Relaxed structures: Cs2Na2SeTe

In Cs2Na2SeTe, every Na atom was replaced by Li or Ag. Each began in the structure of Cs2Na2SeTe, and the atoms and the lattice relaxed within its symmetry.

Cs2Na2SeTe (P4mm), relaxed in LDA (our DFT code):
{"group": "P4mm", "cell": {"a": 4.974, "c": 8.18}, "sites": [["Cs", "1a", 0, 0, 0.9986], ["Cs", "1b", 0.5, 0.5, 0.2978], ["Na", "2c", 0, 0.5, 0.6703], ["Se", "1b", 0.5, 0.5, 0.8589], ["Te", "1a", 0, 0, 0.4552]]}

Cs2Na2SeTe (P4mm), relaxed in vdW-DF (SIESTA):
{"group": "P4mm", "cell": {"a": 5.2, "c": 8.6}, "sites": [["Cs", "1a", 0, 0, 0.9979], ["Cs", "1b", 0.5, 0.5, 0.3002], ["Na", "2c", 0, 0.5, 0.6692], ["Se", "1b", 0.5, 0.5, 0.859], ["Te", "1a", 0, 0, 0.4557]]}

Cs2Li2SeTe (P4mm), relaxed in vdW-DF (SIESTA):
{"group": "P4mm", "cell": {"a": 4.947, "c": 8.314}, "sites": [["Cs", "1a", 0, 0, 0.9906], ["Cs", "1b", 0.5, 0.5, 0.307], ["Li", "2c", 0, 0.5, 0.6687], ["Se", "1b", 0.5, 0.5, 0.8327], ["Te", "1a", 0, 0, 0.4834]]}

Cs2Ag2SeTe (P4mm), relaxed in PBEsol (VASP):
{"group": "P4mm", "cell": {"a": 4.765, "c": 8.331}, "sites": [["Ag", "2c", 0, 0.5, 0.6652], ["Cs", "1a", 0, 0, 0.988], ["Cs", "1b", 0.5, 0.5, 0.3099], ["Se", "1b", 0.5, 0.5, 0.8443], ["Te", "1a", 0, 0, 0.4785]]}

Cs2Ag2SeTe (P4mm), relaxed in LDA (our DFT code):
{"group": "P4mm", "cell": {"a": 4.668, "c": 8.194}, "sites": [["Ag", "2c", 0, 0.5, 0.6661], ["Cs", "1a", 0, 0, 0.9926], ["Cs", "1b", 0.5, 0.5, 0.3038], ["Se", "1b", 0.5, 0.5, 0.8467], ["Te", "1a", 0, 0, 0.4759]]}

Cs2Ag2SeTe (P4mm), relaxed in vdW-DF (SIESTA):
{"group": "P4mm", "cell": {"a": 4.997, "c": 8.467}, "sites": [["Ag", "2c", 0, 0.5, 0.6654], ["Cs", "1a", 0, 0, 0.9854], ["Cs", "1b", 0.5, 0.5, 0.312], ["Se", "1b", 0.5, 0.5, 0.8549], ["Te", "1a", 0, 0, 0.468]]}

Cs2Ag2SeTe (P4mm), held on the lattice of Cs2Na2SeTe, relaxed in r2SCAN (our DFT code):
{"group": "P4mm", "cell": {"a": 5.149, "c": 8.401}, "sites": [["Ag", "2c", 0, 0.5, 0.6636], ["Cs", "1a", 0, 0, 0.972], ["Cs", "1b", 0.5, 0.5, 0.3346], ["Se", "1b", 0.5, 0.5, 0.8277], ["Te", "1a", 0, 0, 0.4897]]}

Cs2Ag2SeTe (P4mm), held on the lattice of Cs2Na2SeTe, relaxed in PBEsol (VASP):
{"group": "P4mm", "cell": {"a": 5.084, "c": 8.332}, "sites": [["Ag", "2c", 0, 0.5, 0.6631], ["Cs", "1a", 0, 0, 0.9685], ["Cs", "1b", 0.5, 0.5, 0.3416], ["Se", "1b", 0.5, 0.5, 0.8217], ["Te", "1a", 0, 0, 0.4933]]}

Cs2Ag2SeTe (P4mm), held on the lattice of Cs2Na2SeTe, relaxed in vdW-DF (SIESTA):
{"group": "P4mm", "cell": {"a": 5.202, "c": 8.6}, "sites": [["Ag", "2c", 0, 0.5, 0.6649], ["Cs", "1a", 0, 0, 0.9739], ["Cs", "1b", 0.5, 0.5, 0.3279], ["Se", "1b", 0.5, 0.5, 0.8447], ["Te", "1a", 0, 0, 0.4749]]}
